Relaxed structures: Bi2GaSbTe6

The Sb and Bi atoms of Bi2GaSbTe6 were arranged in different patterns on the sites that they share. All patterns used one cell of 20 atoms with 6 of these sites, and the atoms and the lattice relaxed.

Bi2GaSbTe6 (Pm), Pm order with 30% unlike pairs, relaxed in r2SCAN+rVV10:
{"group": "Pm", "cell": {"a": 7.431, "b": 4.237, "c": 10.604, "beta": 101.96}, "sites": [["Bi", "1a", 0.6057, 0, 0.8196], ["Bi", "1b", 0.0997, 0.5, 0.7955], ["Ga", "1a", 0.4349, 0, 0.2159], ["Sb", "1b", 0.8947, 0.5, 0.1863], ["Te", "1a", 0.2162, 0, 0.6278], ["Te", "1a", 0.7809, 0, 0.3562], ["Te", "1a", 0.9935, 0, 0.9994], ["Te", "1b", 0.286, 0.5, 0.3315], ["Te", "1b", 0.4812, 0.5, 0.025], ["Te", "1b", 0.7073, 0.5, 0.6428]]}

Bi2GaSbTe6 (Pm), Pm order with 30% unlike pairs, relaxed in rVV10:
{"group": "Pm", "cell": {"a": 7.61, "b": 4.355, "c": 10.476, "beta": 102.39}, "sites": [["Bi", "1a", 0.6048, 0, 0.8158], ["Bi", "1b", 0.0986, 0.5, 0.7893], ["Ga", "1a", 0.4355, 0, 0.2241], ["Sb", "1b", 0.8966, 0.5, 0.1911], ["Te", "1a", 0.2139, 0, 0.6172], ["Te", "1a", 0.7869, 0, 0.3665], ["Te", "1a", 0.9931, 0, 0.9982], ["Te", "1b", 0.2862, 0.5, 0.3428], ["Te", "1b", 0.4802, 0.5, 0.022], ["Te", "1b", 0.7043, 0.5, 0.6329]]}

Bi2GaSbTe6 (P1), relaxed in rVV10:
20
Lattice="0.128 -8.7847 -0.166 7.6717 -4.5044 0.0696 -2.3976 4.6215 10.4396" pbc="T T T"
Te 0.091 -4.359 0.023
Te 0.06 0.002 0.156
Sb 2.656 -8.755 1.751
Bi 2.648 -4.378 1.825
Bi 6.546 -11.034 2.183
Sb 6.483 -6.643 2.361
Te 1.501 -6.493 3.661
Te 1.423 -2.028 3.727
Te 5.195 -8.834 3.879
Te 5.151 -4.536 3.972
Te 0.207 -4.152 6.476
Te 0.136 0.219 6.572
Te 3.973 -6.773 6.859
Te 3.9 -2.366 6.874
Ga 2.528 -4.617 7.81
Ga 2.462 -0.229 7.912
Bi -1.016 -1.987 8.498
Bi -1.081 2.396 8.484
Te 1.74 -5.975 10.137
Te 1.747 -1.627 10.202

Bi2GaSbTe6 (Pm), Pm order with 50% unlike pairs, relaxed in r2SCAN+rVV10:
{"group": "Pm", "cell": {"a": 7.432, "b": 4.237, "c": 10.653, "beta": 101.59}, "sites": [["Bi", "1a", 0.6079, 0, 0.826], ["Bi", "1b", 0.891, 0.5, 0.1802], ["Ga", "1a", 0.4408, 0, 0.2249], ["Sb", "1b", 0.0919, 0.5, 0.7859], ["Te", "1a", 0.2103, 0, 0.6296], ["Te", "1a", 0.7824, 0, 0.3596], ["Te", "1a", 0.9968, 0, 0.9886], ["Te", "1b", 0.2911, 0.5, 0.334], ["Te", "1b", 0.4758, 0.5, 0.0243], ["Te", "1b", 0.7122, 0.5, 0.6469]]}

Bi2GaSbTe6 (Pm), Pm order with 50% unlike pairs, relaxed in rVV10:
{"group": "Pm", "cell": {"a": 7.589, "b": 4.357, "c": 10.555, "beta": 101.99}, "sites": [["Bi", "1a", 0.6063, 0, 0.8222], ["Bi", "1b", 0.891, 0.5, 0.1831], ["Ga", "1a", 0.4407, 0, 0.2343], ["Sb", "1b", 0.0902, 0.5, 0.7797], ["Te", "1a", 0.2092, 0, 0.6201], ["Te", "1a", 0.7887, 0, 0.3685], ["Te", "1a", 0.998, 0, 0.9886], ["Te", "1b", 0.2912, 0.5, 0.3449], ["Te", "1b", 0.4762, 0.5, 0.0211], ["Te", "1b", 0.7086, 0.5, 0.6374]]}

Bi2GaSbTe6 (Cm), relaxed in r2SCAN+rVV10:
{"group": "Cm", "cell": {"a": 14.933, "b": 8.411, "c": 11.813, "beta": 115.77}, "sites": [["Bi", "2a", 0.107, 0.5, 0.8393], ["Bi", "2a", 0.397, 0.5, 0.1955], ["Bi", "4b", 0.1445, 0.2512, 0.1809], ["Ga", "4b", 0.3488, 0.2821, 0.7559], ["Sb", "2a", 0.1033, 0, 0.8143], ["Sb", "2a", 0.4077, 0, 0.2289], ["Te", "2a", 0.2084, 0.5, 0.6433], ["Te", "2a", 0.244, 0, 0.6898], ["Te", "2a", 0.2802, 0.5, 0.3492], ["Te", "2a", 0.2911, 0, 0.3679], ["Te", "2a", 0.4579, 0.5, 0.9485], ["Te", "2a", 0.4945, 0, 0.004], ["Te", "4b", 0.0409, 0.247, 0.3681], ["Te", "4b", 0.2516, 0.2405, 0.0089], ["Te", "4b", 0.4686, 0.2525, 0.646]]}

Bi2GaSbTe6 (Cm), relaxed in rVV10:
{"group": "Cm", "cell": {"a": 15.216, "b": 8.683, "c": 11.687, "beta": 116.97}, "sites": [["Bi", "2a", 0.1042, 0.5, 0.8293], ["Bi", "2a", 0.4005, 0.5, 0.2032], ["Bi", "4b", 0.1442, 0.2532, 0.1823], ["Ga", "4b", 0.3494, 0.2758, 0.7577], ["Sb", "2a", 0.1036, 0, 0.8083], ["Sb", "2a", 0.4081, 0, 0.2311], ["Te", "2a", 0.2095, 0.5, 0.6407], ["Te", "2a", 0.2358, 0, 0.6736], ["Te", "2a", 0.2833, 0.5, 0.3597], ["Te", "2a", 0.2899, 0, 0.3723], ["Te", "2a", 0.4667, 0.5, 0.9607], ["Te", "2a", 0.4897, 0, 0.9973], ["Te", "4b", 0.045, 0.2491, 0.3788], ["Te", "4b", 0.2517, 0.2428, 0.0079], ["Te", "4b", 0.4641, 0.2535, 0.6352]]}
